Crystal record: Co6Ga5Al (Cmmm)

The starting structure is a calculated one from the Alexandria database (agm006101079).

Method
Structure relaxed by r2SCAN in our DFT code. Also run on that structure: the hybrid HSE06 (our DFT code). Relaxed separately: PBEsol (our DFT code) and the machine-learned potential PET-OMat-S.

Computing times, on virtual CPUs of a shared AMD EPYC server
Method | k-points | One run
r2SCAN (our DFT code) | 8×8×6 | 1.7 min on 1 CPU
r2SCAN (VASP) | 8×8×6 | not given
PBEsol (our DFT code) | 8×8×6 | 74 s on 1 CPU
r2SCAN (our DFT code, second run) | 8×8×6 | 60 s on 1 CPU
HSE06 (our DFT code) | 8×8×6 | 63 s on 12 CPUs
PET-OMat-S | n/a | under 1 s on 1 CPU
One run is the wall time to compute the 12-atom cell from scratch, at fixed geometry with those k-points, plus any analysis of its bands, orbitals and charges, which differs between methods.

The properties listed below are for a state with no moment on Co. HSE06 tends to make a metal's bands too wide and its moments too large, so a GGA is often nearer to measurement. The density of states is a broadened average over interpolated bands, and can be 20% or more from the value at the Fermi level itself.

Properties
Property | r2SCAN | HSE06 | PBEsol | PET-OMat-S
Formation energy (eV/atom) | −0.238 | n/a | −0.382 | −0.326
Volume per atom (Å³) | 11.46 | n/a | 11.41 | 11.90
Bulk modulus (GPa) | n/a | n/a | 200 | 172
Density of states within 0.4 eV of E_F (states/eV per atom) | 0.56 | 0.32 | 0.60 | n/a
Shear modulus (GPa) | n/a | n/a | 82 | 64
Debye temperature from elasticity (K) | n/a | n/a | 452 | 402
Highest phonon at Γ (cm⁻¹) | n/a | n/a | 340 | 321

It has no band gap in r2SCAN, and the states at the Fermi level are mainly Co d. It has none in HSE06 either.

Stability
At 0 K, PBEsol finds no imaginary vibration at the zone centre.

Structure
data_Co6Ga5Al
_symmetry_space_group_name_H-M 'Cmmm'
_symmetry_Int_Tables_number 65
_cell_length_a 4.016
_cell_length_b 12.05
_cell_length_c 5.682
_cell_angle_alpha 90
_cell_angle_beta 90
_cell_angle_gamma 90
loop_
_atom_site_label
_atom_site_fract_x
_atom_site_fract_y
_atom_site_fract_z
Al1 0 0.5 0.5
Co1 0 0 0.249
Co2 0 0.333 0.2503
Ga1 0 0.5 0
Ga2 0 0.1666 0
Ga3 0 0.1649 0.5